Relaxed structures: Ag3Cu3Al

In Ag3Cu3Al, one Ag atom in 12 (site 3 of 3) was replaced by Pd or In. All runs used one cell of 28 atoms, in which the atoms and the lattice relaxed.

Ag3Cu3Al (R3m), relaxed in r2SCAN:
{"group": "R3m", "cell": {"a": 2.793, "c": 45.405}, "sites": [["Ag", "3a", 0, 0, 0.1388], ["Ag", "3a", 0, 0, 0.2879], ["Ag", "3a", 0, 0, 0.8596], ["Al", "3a", 0, 0, 0.7134], ["Cu", "3a", 0, 0, 0.0032], ["Cu", "3a", 0, 0, 0.4236], ["Cu", "3a", 0, 0, 0.5736]]}

Ag3Cu3Al (R3m), relaxed in HSEsol:
{"group": "R3m", "cell": {"a": 2.787, "c": 45.168}, "sites": [["Ag", "3a", 0, 0, 0.1406], ["Ag", "3a", 0, 0, 0.7123], ["Ag", "3a", 0, 0, 0.8609], ["Al", "3a", 0, 0, 0.2865], ["Cu", "3a", 0, 0, 0.4267], ["Cu", "3a", 0, 0, 0.576], ["Cu", "3a", 0, 0, 0.9971]]}

Ag3Cu3Al (R3m), relaxed in HSE06:
{"group": "R3m", "cell": {"a": 2.824, "c": 45.846}, "sites": [["Ag", "3a", 0, 0, 0.1406], ["Ag", "3a", 0, 0, 0.7121], ["Ag", "3a", 0, 0, 0.8611], ["Al", "3a", 0, 0, 0.2865], ["Cu", "3a", 0, 0, 0.4266], ["Cu", "3a", 0, 0, 0.5763], ["Cu", "3a", 0, 0, 0.9967]]}

Pd substituting for Ag (site 3 of 3) in Ag3Cu3Al (R3m), 1 in 12, relaxed in r2SCAN:
{"group": "R3m", "cell": {"a": 5.576, "c": 45.299}, "sites": [["Ag", "3a", 0, 0, 0.1383], ["Ag", "3a", 0, 0, 0.8609], ["Ag", "9b", 0.0001, 0.5001, 0.8595], ["Ag", "9b", 0.1667, 0.3334, 0.6214], ["Ag", "9b", 0.1669, 0.3338, 0.4722], ["Al", "3a", 0, 0, 0.7122], ["Al", "9b", 0.1667, 0.3334, 0.0467], ["Cu", "3a", 0, 0, 0.0032], ["Cu", "3a", 0, 0, 0.4236], ["Cu", "3a", 0, 0, 0.5737], ["Cu", "9b", 0.0035, 0.5018, 0.4233], ["Cu", "9b", 0.0103, 0.5052, 0.0026], ["Cu", "9b", 0.1717, 0.3435, 0.9077], ["Pd", "3a", 0, 0, 0.288]]}

Pd substituting for Ag (site 3 of 3) in Ag3Cu3Al (R3m), 1 in 12, relaxed in PBEsol:
{"group": "R3m", "cell": {"a": 5.542, "c": 44.89}, "sites": [["Ag", "3a", 0, 0, 0.1396], ["Ag", "3a", 0, 0, 0.8612], ["Ag", "9b", 0, 0.5, 0.7121], ["Ag", "9b", 0.0004, 0.5002, 0.8608], ["Ag", "9b", 0.1667, 0.3334, 0.4739], ["Al", "3a", 0, 0, 0.2877], ["Al", "9b", 0, 0.5, 0.2866], ["Cu", "3a", 0, 0, 0.4265], ["Cu", "3a", 0, 0, 0.576], ["Cu", "3a", 0, 0, 0.9971], ["Cu", "9b", 0.0079, 0.5039, 0.4259], ["Cu", "9b", 0.1682, 0.3364, 0.9096], ["Cu", "9b", 0.1714, 0.3429, 0.331], ["Pd", "3a", 0, 0, 0.7123]]}

Pd substituting for Ag (site 3 of 3) in Ag3Cu3Al (R3m), 1 in 12, relaxed in HSEsol:
{"group": "R3m", "cell": {"a": 5.563, "c": 45.059}, "sites": [["Ag", "3a", 0, 0, 0.1388], ["Ag", "3a", 0, 0, 0.8605], ["Ag", "9b", 0.0001, 0.5001, 0.8594], ["Ag", "9b", 0.1667, 0.3334, 0.6213], ["Ag", "9b", 0.1669, 0.3338, 0.4725], ["Al", "3a", 0, 0, 0.7123], ["Al", "9b", 0.1667, 0.3334, 0.0467], ["Cu", "3a", 0, 0, 0.0029], ["Cu", "3a", 0, 0, 0.424], ["Cu", "3a", 0, 0, 0.5735], ["Cu", "9b", 0.0028, 0.5014, 0.4238], ["Cu", "9b", 0.0098, 0.5049, 0.0023], ["Cu", "9b", 0.1711, 0.3421, 0.9075], ["Pd", "3a", 0, 0, 0.2877]]}

Pd substituting for Ag (site 3 of 3) in Ag3Cu3Al (R3m), 1 in 12, relaxed in HSE06:
{"group": "R3m", "cell": {"a": 5.64, "c": 45.688}, "sites": [["Ag", "3a", 0, 0, 0.1385], ["Ag", "3a", 0, 0, 0.8606], ["Ag", "9b", 0.0001, 0.5001, 0.8594], ["Ag", "9b", 0.1667, 0.3333, 0.6215], ["Ag", "9b", 0.1669, 0.3338, 0.4723], ["Al", "3a", 0, 0, 0.7122], ["Al", "9b", 0.1667, 0.3334, 0.0467], ["Cu", "3a", 0, 0, 0.0032], ["Cu", "3a", 0, 0, 0.4236], ["Cu", "3a", 0, 0, 0.5736], ["Cu", "9b", 0.003, 0.5015, 0.4234], ["Cu", "9b", 0.0103, 0.5051, 0.0026], ["Cu", "9b", 0.1718, 0.3436, 0.9076], ["Pd", "3a", 0, 0, 0.288]]}

In substituting for Ag (site 3 of 3) in Ag3Cu3Al (R3m), 1 in 12, relaxed in r2SCAN:
{"group": "R3m", "cell": {"a": 5.582, "c": 45.908}, "sites": [["Ag", "3a", 0, 0, 0.1417], ["Ag", "3a", 0, 0, 0.8615], ["Ag", "9b", 0.1667, 0.3334, 0.0451], ["Ag", "9b", 0.1668, 0.3336, 0.4741], ["Ag", "9b", 0.1669, 0.3338, 0.195], ["Al", "3a", 0, 0, 0.286], ["Al", "9b", 0.0004, 0.5002, 0.2861], ["Cu", "3a", 0, 0, 0.4268], ["Cu", "3a", 0, 0, 0.5763], ["Cu", "3a", 0, 0, 0.9958], ["Cu", "9b", 0.0006, 0.5003, 0.5763], ["Cu", "9b", 0.002, 0.501, 0.9961], ["Cu", "9b", 0.1715, 0.3429, 0.7604], ["In", "3a", 0, 0, 0.7128]]}

In substituting for Ag (site 3 of 3) in Ag3Cu3Al (R3m), 1 in 12, relaxed in PBEsol:
{"group": "R3m", "cell": {"a": 5.551, "c": 45.463}, "sites": [["Ag", "3a", 0, 0, 0.1389], ["Ag", "3a", 0, 0, 0.8581], ["Ag", "9b", 0, 0.5, 0.288], ["Ag", "9b", 0.0002, 0.5001, 0.8591], ["Ag", "9b", 0.0005, 0.5003, 0.1387], ["Al", "3a", 0, 0, 0.7143], ["Al", "9b", 0.1668, 0.3335, 0.0473], ["Cu", "3a", 0, 0, 0.0038], ["Cu", "3a", 0, 0, 0.4241], ["Cu", "3a", 0, 0, 0.573], ["Cu", "9b", 0.0098, 0.5049, 0.5727], ["Cu", "9b", 0.1672, 0.3344, 0.7575], ["Cu", "9b", 0.1683, 0.3367, 0.337], ["In", "3a", 0, 0, 0.287]]}

In substituting for Ag (site 3 of 3) in Ag3Cu3Al (R3m), 1 in 12, relaxed in HSEsol:
{"group": "R3m", "cell": {"a": 5.564, "c": 45.718}, "sites": [["Ag", "3a", 0, 0, 0.1416], ["Ag", "3a", 0, 0, 0.8612], ["Ag", "9b", 0, 0.5, 0.712], ["Ag", "9b", 0.1668, 0.3336, 0.4745], ["Ag", "9b", 0.1668, 0.3336, 0.1946], ["Al", "3a", 0, 0, 0.2859], ["Al", "9b", 0.0004, 0.5002, 0.286], ["Cu", "3a", 0, 0, 0.4271], ["Cu", "3a", 0, 0, 0.5758], ["Cu", "3a", 0, 0, 0.9961], ["Cu", "9b", 0.0001, 0.5001, 0.5758], ["Cu", "9b", 0.0018, 0.5009, 0.9964], ["Cu", "9b", 0.1701, 0.3402, 0.7606], ["In", "3a", 0, 0, 0.7128]]}

In substituting for Ag (site 3 of 3) in Ag3Cu3Al (R3m), 1 in 12, relaxed in HSE06:
{"group": "R3m", "cell": {"a": 5.636, "c": 46.431}, "sites": [["Ag", "3a", 0, 0, 0.1385], ["Ag", "3a", 0, 0, 0.8584], ["Ag", "9b", 0.0003, 0.5001, 0.1385], ["Ag", "9b", 0.0003, 0.5001, 0.8588], ["Ag", "9b", 0.1667, 0.3334, 0.6215], ["Al", "3a", 0, 0, 0.714], ["Al", "9b", 0.1669, 0.3338, 0.0473], ["Cu", "3a", 0, 0, 0.0043], ["Cu", "3a", 0, 0, 0.4239], ["Cu", "3a", 0, 0, 0.573], ["Cu", "9b", 0, 0.5, 0.4238], ["Cu", "9b", 0.0065, 0.5032, 0.5729], ["Cu", "9b", 0.1674, 0.3348, 0.3373], ["In", "3a", 0, 0, 0.2874]]}
